Relaxed structures: SrFeO3

In SrFeO3, every Sr atom was replaced by Ca or Ba. Each began in the structure of SrFeO3, and the atoms and the lattice relaxed within its symmetry.

CaFeO3 (Pm-3m), spin-polarized, unstable to distortion according to a learned potential, relaxed in LDA (Quantum ESPRESSO):
{"group": "Pm-3m", "cell": {"a": 3.67}, "sites": [["Ca", "1a", 0, 0, 0], ["Fe", "1b", 0.5, 0.5, 0.5], ["O", "3c", 0, 0.5, 0.5]]}

CaFeO3 (Pm-3m), spin-polarized, unstable to distortion according to a learned potential, relaxed in r2SCAN (VASP):
{"group": "Pm-3m", "cell": {"a": 3.754}, "sites": [["Ca", "1a", 0, 0, 0], ["Fe", "1b", 0.5, 0.5, 0.5], ["O", "3c", 0, 0.5, 0.5]]}

CaFeO3 (Pm-3m), spin-polarized, unstable to distortion according to a learned potential, relaxed in PBE (SIESTA):
{"group": "Pm-3m", "cell": {"a": 3.784}, "sites": [["Ca", "1a", 0, 0, 0], ["Fe", "1b", 0.5, 0.5, 0.5], ["O", "3c", 0, 0.5, 0.5]]}

BaFeO3 (Pm-3m), spin-polarized, relaxed in LDA (Quantum ESPRESSO):
{"group": "Pm-3m", "cell": {"a": 3.857}, "sites": [["Ba", "1a", 0, 0, 0], ["Fe", "1b", 0.5, 0.5, 0.5], ["O", "3c", 0, 0.5, 0.5]]}

BaFeO3 (Pm-3m), spin-polarized, relaxed in PBE (SIESTA):
{"group": "Pm-3m", "cell": {"a": 3.965}, "sites": [["Ba", "1a", 0, 0, 0], ["Fe", "1b", 0.5, 0.5, 0.5], ["O", "3c", 0, 0.5, 0.5]]}

BaFeO3 (Pm-3m), held on the lattice of SrFeO3, spin-polarized, relaxed in PBEsol (VASP):
{"group": "Pm-3m", "cell": {"a": 3.795}, "sites": [["Ba", "1a", 0, 0, 0], ["Fe", "1b", 0.5, 0.5, 0.5], ["O", "3c", 0, 0.5, 0.5]]}

BaFeO3 (Pm-3m), held on the lattice of SrFeO3, spin-polarized, relaxed in LDA (Quantum ESPRESSO):
{"group": "Pm-3m", "cell": {"a": 3.746}, "sites": [["Ba", "1a", 0, 0, 0], ["Fe", "1b", 0.5, 0.5, 0.5], ["O", "3c", 0, 0.5, 0.5]]}

BaFeO3 (Pm-3m), held on the lattice of SrFeO3, spin-polarized, relaxed in r2SCAN (VASP):
{"group": "Pm-3m", "cell": {"a": 3.834}, "sites": [["Ba", "1a", 0, 0, 0], ["Fe", "1b", 0.5, 0.5, 0.5], ["O", "3c", 0, 0.5, 0.5]]}

BaFeO3 (Pm-3m), held on the lattice of SrFeO3, spin-polarized, relaxed in PBE (SIESTA):
{"group": "Pm-3m", "cell": {"a": 3.853}, "sites": [["Ba", "1a", 0, 0, 0], ["Fe", "1b", 0.5, 0.5, 0.5], ["O", "3c", 0, 0.5, 0.5]]}
